Relaxed structures: Ba4Mg3Ag

Films of Ba4Mg3Ag with (110) faces were cut to different thicknesses. Each has the bulk's composition, and bare surfaces. Indices refer to the conventional cell of the ordered crystal (P4/mmm). The in-plane lattice was held at the bulk's, and all atoms relaxed.

Ba4Mg3Ag (P4/mmm), relaxed in PBEsol:
{"group": "P4/mmm", "cell": {"a": 4.194, "c": 16.961}, "sites": [["Ag", "1d", 0.5, 0.5, 0.5], ["Ba", "2g", 0, 0, 0.1286], ["Ba", "2g", 0, 0, 0.3888], ["Mg", "1c", 0.5, 0.5, 0], ["Mg", "2h", 0.5, 0.5, 0.2568]]}

The (110) surface of Ba4Mg3Ag (P4/mmm), 5.9 Å film, relaxed in r2SCAN:
16
Lattice="17.2742 0 0 0 6.0728 0 0 0 15.9661" pbc="T T F"
Ba 2.195 3.036 6.157
Ba 15.079 3.036 6.157
Ba 6.631 3.036 6.426
Ba 10.643 3.036 6.426
Mg 4.228 0 6.915
Ag 8.637 0 6.906
Mg 13.046 0 6.915
Mg 0 0 7.017
Mg 0 3.036 8.949
Mg 4.228 3.036 9.051
Ag 8.637 3.036 9.06
Mg 13.046 3.036 9.051
Ba 6.631 0 9.54
Ba 10.643 0 9.54
Ba 2.195 0 9.809
Ba 15.079 0 9.809

The (110) surface of Ba4Mg3Ag (P4/mmm), 5.9 Å film, relaxed in PBEsol:
16
Lattice="16.9613 0 0 0 5.9317 0 0 0 15.9661" pbc="T T F"
Ba 2.132 2.966 6.173
Ba 14.829 2.966 6.173
Ba 6.52 2.966 6.425
Ba 10.441 2.966 6.425
Mg 0 0 7.018
Mg 4.152 0 6.965
Ag 8.481 0 6.962
Mg 12.81 0 6.965
Mg 0 2.966 8.948
Mg 4.152 2.966 9.001
Ag 8.481 2.966 9.004
Mg 12.81 2.966 9.001
Ba 6.52 0 9.541
Ba 10.441 0 9.541
Ba 2.132 0 9.793
Ba 14.829 0 9.793

The (110) surface of Ba4Mg3Ag (P4/mmm), 8.9 Å film, relaxed in r2SCAN:
24
Lattice="17.2742 0 0 0 6.0728 0 0 0 18.9322" pbc="T T F"
Ba 2.205 3.036 6.341
Ba 15.069 3.036 6.341
Ba 6.645 3.036 6.508
Ba 10.629 3.036 6.508
Mg 0 0 6.626
Mg 4.376 0 6.646
Mg 12.899 0 6.646
Ag 8.637 0 6.726
Ba 2.186 0 9.466
Ba 6.686 0 9.466
Ba 10.589 0 9.466
Ba 15.088 0 9.466
Mg 0 3.036 9.466
Mg 4.324 3.036 9.466
Ag 8.637 3.036 9.466
Mg 12.95 3.036 9.466
Ag 8.637 0 12.206
Mg 0 0 12.306
Mg 4.376 0 12.286
Mg 12.899 0 12.286
Ba 6.645 3.036 12.425
Ba 10.629 3.036 12.425
Ba 2.205 3.036 12.591
Ba 15.069 3.036 12.591

The (110) surface of Ba4Mg3Ag (P4/mmm), 8.9 Å film, relaxed in PBEsol:
24
Lattice="16.9613 0 0 0 5.9317 0 0 0 18.9322" pbc="T T F"
Ba 2.174 2.966 6.389
Ba 14.788 2.966 6.389
Ba 6.549 2.966 6.537
Ba 10.412 2.966 6.537
Mg 0 0 6.698
Mg 4.315 0 6.735
Mg 12.646 0 6.735
Ag 8.481 0 6.768
Ba 2.147 0 9.466
Ba 6.591 0 9.466
Ba 10.37 0 9.466
Ba 14.814 0 9.466
Mg 0 2.966 9.466
Mg 4.257 2.966 9.466
Ag 8.481 2.966 9.466
Mg 12.704 2.966 9.466
Mg 0 0 12.234
Mg 4.315 0 12.197
Ag 8.481 0 12.164
Mg 12.646 0 12.197
Ba 6.549 2.966 12.396
Ba 10.412 2.966 12.396
Ba 2.174 2.966 12.543
Ba 14.788 2.966 12.543

The (110) surface of Ba4Mg3Ag (P4/mmm), 11.9 Å film, relaxed in r2SCAN:
32
Lattice="17.2742 0 0 0 6.0728 0 0 0 21.8982" pbc="T T F"
Ba 2.219 3.036 6.092
Ba 15.055 3.036 6.092
Ba 6.667 3.036 6.421
Ba 10.607 3.036 6.421
Mg 0 0 6.729
Mg 4.344 0 6.778
Ag 8.637 0 6.843
Mg 12.93 0 6.778
Mg 0 3.036 8.967
Mg 4.271 3.036 9.108
Mg 13.003 3.036 9.108
Ag 8.637 3.036 9.28
Ba 6.647 0 9.548
Ba 10.627 0 9.548
Ba 2.129 0 9.591
Ba 15.145 0 9.591
Ba 2.129 3.036 12.307
Ba 15.145 3.036 12.307
Ba 6.647 3.036 12.35
Ba 10.627 3.036 12.35
Ag 8.637 0 12.618
Mg 4.271 0 12.79
Mg 13.003 0 12.79
Mg 0 0 12.932
Mg 4.344 3.036 15.12
Ag 8.637 3.036 15.055
Mg 12.93 3.036 15.12
Mg 0 3.036 15.17
Ba 6.667 0 15.477
Ba 10.607 0 15.477
Ba 2.219 0 15.806
Ba 15.055 0 15.806

The (110) surface of Ba4Mg3Ag (P4/mmm), 11.9 Å film, relaxed in PBEsol:
32
Lattice="16.9613 0 0 0 5.9317 0 0 0 21.8982" pbc="T T F"
Ba 2.182 2.966 6.2
Ba 14.78 2.966 6.2
Ba 6.559 2.966 6.495
Ba 10.402 2.966 6.495
Mg 0 0 6.814
Mg 4.281 0 6.895
Ag 8.481 0 6.928
Mg 12.68 0 6.895
Mg 0 2.966 9.039
Mg 4.209 2.966 9.173
Mg 12.753 2.966 9.173
Ag 8.481 2.966 9.288
Ba 2.081 0 9.626
Ba 6.555 0 9.591
Ba 10.406 0 9.591
Ba 14.88 0 9.626
Ba 2.081 2.966 12.272
Ba 6.555 2.966 12.307
Ba 10.406 2.966 12.307
Ba 14.88 2.966 12.272
Ag 8.481 0 12.61
Mg 4.209 0 12.725
Mg 12.753 0 12.725
Mg 0 0 12.859
Mg 4.281 2.966 15.004
Ag 8.481 2.966 14.971
Mg 12.68 2.966 15.004
Mg 0 2.966 15.084
Ba 6.559 0 15.403
Ba 10.402 0 15.403
Ba 2.182 0 15.698
Ba 14.78 0 15.698

The (110) surface of Ba4Mg3Ag (P4/mmm), 14.8 Å film, relaxed in r2SCAN:
40
Lattice="17.2742 0 0 0 6.0728 0 0 0 24.8643" pbc="T T F"
Ba 2.224 3.036 6.176
Ba 15.05 3.036 6.176
Ba 6.657 3.036 6.421
Ba 10.618 3.036 6.421
Mg 0 0 6.592
Mg 4.404 0 6.644
Mg 12.87 0 6.644
Ag 8.637 0 6.749
Mg 0 3.036 9.177
Mg 4.34 3.036 9.271
Ag 8.637 3.036 9.311
Mg 12.934 3.036 9.271
Ba 2.186 0 9.44
Ba 15.089 0 9.44
Ba 6.677 0 9.473
Ba 10.597 0 9.473
Mg 0 0 12.432
Mg 4.375 0 12.432
Ag 8.637 0 12.432
Mg 12.9 0 12.432
Ba 2.175 3.036 12.432
Ba 6.665 3.036 12.432
Ba 10.61 3.036 12.432
Ba 15.099 3.036 12.432
Ba 2.186 0 15.425
Ba 6.677 0 15.391
Ba 10.597 0 15.391
Ba 15.089 0 15.425
Mg 4.34 3.036 15.593
Ag 8.637 3.036 15.553
Mg 12.934 3.036 15.593
Mg 0 3.036 15.687
Ag 8.637 0 18.115
Mg 4.404 0 18.22
Mg 12.87 0 18.22
Mg 0 0 18.272
Ba 6.657 3.036 18.444
Ba 10.618 3.036 18.444
Ba 2.224 3.036 18.689
Ba 15.05 3.036 18.689

The (110) surface of Ba4Mg3Ag (P4/mmm), 14.8 Å film, relaxed in PBEsol:
40
Lattice="16.9613 0 0 0 5.9317 0 0 0 24.8643" pbc="T T F"
Ba 2.185 2.966 6.306
Ba 14.776 2.966 6.306
Ba 6.554 2.966 6.524
Ba 10.407 2.966 6.524
Mg 0 0 6.734
Mg 4.339 0 6.799
Mg 12.622 0 6.799
Ag 8.481 0 6.859
Mg 0 2.966 9.263
Mg 4.278 2.966 9.345
Mg 12.683 2.966 9.345
Ag 8.481 2.966 9.363
Ba 2.145 0 9.516
Ba 6.58 0 9.544
Ba 10.381 0 9.544
Ba 14.817 0 9.516
Mg 0 0 12.432
Mg 4.305 0 12.432
Ag 8.481 0 12.432
Mg 12.656 0 12.432
Ba 2.138 2.966 12.432
Ba 6.571 2.966 12.432
Ba 10.39 2.966 12.432
Ba 14.823 2.966 12.432
Ba 2.145 0 15.348
Ba 6.58 0 15.321
Ba 10.381 0 15.321
Ba 14.817 0 15.348
Mg 4.278 2.966 15.519
Ag 8.481 2.966 15.501
Mg 12.683 2.966 15.519
Mg 0 2.966 15.601
Ag 8.481 0 18.006
Mg 0 0 18.13
Mg 4.339 0 18.065
Mg 12.622 0 18.065
Ba 6.554 2.966 18.34
Ba 10.407 2.966 18.34
Ba 2.185 2.966 18.559
Ba 14.776 2.966 18.559
